Relaxed structures: Ga3Al2As5

One point defect at a time was put into Ga3Al2As5: As vacancy (site 1 of 3); As vacancy (site 2 of 3); Ga interstitial. The perfect cell has 30 atoms. Its lattice was held, and the atoms relaxed.

Ga3Al2As5 (Cm), relaxed in PBE (GPAW):
{"group": "Cm", "cell": {"a": 7.045, "b": 20.351, "c": 4.075, "beta": 125.34}, "sites": [["Al", "4b", 0.4995, 0.4002, 0.9996], ["As", "2a", 0.248, 0, 0.248], ["As", "4b", 0.2488, 0.1995, 0.2489], ["As", "4b", 0.2527, 0.4, 0.2527], ["Ga", "2a", 0.4999, 0, 0.9998], ["Ga", "4b", 0, 0.3, 0]]}

A neutral As vacancy (site 1 of 3) in Ga3Al2As5 (Cm), 30-atom cell, spin-polarized, relaxed in PBE (GPAW):
29
Lattice="-4.0748 0 -5.7468 -8.1495 0 5.7468 2.0374 10.1755 2.8734" pbc="T T T"
As -4.067 0 -4.312
Ga -6.121 0.021 -2.845
Ga -2.307 4.084 -2.662
As -1.969 1.999 -1.406
As -6.091 2.09 -1.386
As -6.135 6.113 -1.426
As -2.029 6.176 -1.414
Al -4.043 2.063 0.012
Ga -8.216 5.634 -0.007
Ga -4.11 6.101 0.022
Al -8.029 2.491 0.182
As -4.064 0.013 1.433
As -8.099 0.174 1.394
As 0.005 4.072 1.377
As -8.144 7.95 1.37
As 0.015 8.153 1.438
As -4.098 4.066 1.455
As -4.079 8.156 1.468
Ga -6.387 3.911 2.631
Ga -10.137 -0.001 2.819
Al -10.145 8.161 2.82
Ga -2.029 4.097 2.882
Al -6.144 8.194 2.871
Al -2.034 8.15 2.88
As -6.151 6.015 4.15
As -5.984 2.062 4.373
Al -8.04 2.012 5.735
Ga -8.076 6.138 5.701
Ga -4.055 10.128 5.804

A neutral As vacancy (site 2 of 3) in Ga3Al2As5 (Cm), 30-atom cell, spin-polarized, relaxed in PBE (GPAW):
29
Lattice="-4.0748 0 -5.7468 -8.1495 0 5.7468 2.0374 10.1755 2.8734" pbc="T T T"
Ga -2.041 4.031 -2.877
Al -2.139 8.141 -2.919
As -6.086 6.121 -1.473
As -2.033 6.139 -1.456
As -2.045 10.151 -1.469
As -2.034 1.939 -1.448
As -6.114 2.022 -1.414
Al -8.163 2.021 0.012
Al -4.058 2.038 -0.01
Ga -8.159 6.129 -0.029
Ga -4.062 6.101 -0.016
Ga -4.065 10.174 -0.015
Ga -0.025 6.447 0.147
Ga -0.02 9.855 0.128
As -8.148 4.072 1.418
As -4.078 4.067 1.441
As 0 4.164 1.399
As -4.014 8.137 1.436
As -8.18 8.144 1.453
Al -1.927 8.132 2.82
Ga -6.132 4.084 2.892
Ga -2.02 4.054 2.862
Al -6.085 8.146 2.88
As -6.11 2.026 4.315
As -6.154 6.151 4.341
As -6.145 10.149 4.327
As -2.009 10.156 4.265
Al -8.152 2.07 5.741
Ga -4.081 10.157 5.715

A neutral Ga interstitial in Ga3Al2As5 (Cm), 30-atom cell, relaxed in PBE (GPAW):
31
Lattice="-4.0748 0 -5.7468 -8.1495 0 5.7468 2.0374 10.1755 2.8734" pbc="T T T"
As -4.101 0.013 -4.325
Ga -6.124 0.018 -2.876
Ga -2.09 0.06 -2.878
Ga -2.056 4.068 -2.876
Al -2.045 8.145 -2.822
As -6.093 2.051 -1.445
As -2.041 2.057 -1.41
As -6.104 6.096 -1.446
As -2.062 6.103 -1.446
Al -8.135 2.14 -0.085
Al -4.078 2.029 -0.018
Al -0.015 2.031 -0.004
Ga -8.091 6.045 0.023
Ga -4.087 6.089 -0.002
Ga -0.051 6.059 -0.004
As -4.065 0.02 1.424
As -8.125 0.123 1.367
As -8.166 4.04 1.448
As -4.054 4.04 1.399
As -0.003 4.041 1.43
As -4.056 8.141 1.412
As -8.057 8.135 1.542
As -0.104 8.145 1.543
Ga -6.096 3.958 2.793
Ga -6.053 0.053 2.891
Ga -2.04 4.068 2.852
Al -5.991 8.15 2.898
Al -2.153 8.145 2.95
As -6.088 6.006 4.246
As -6.127 2.04 4.345
Ga -6.116 8.147 5.759
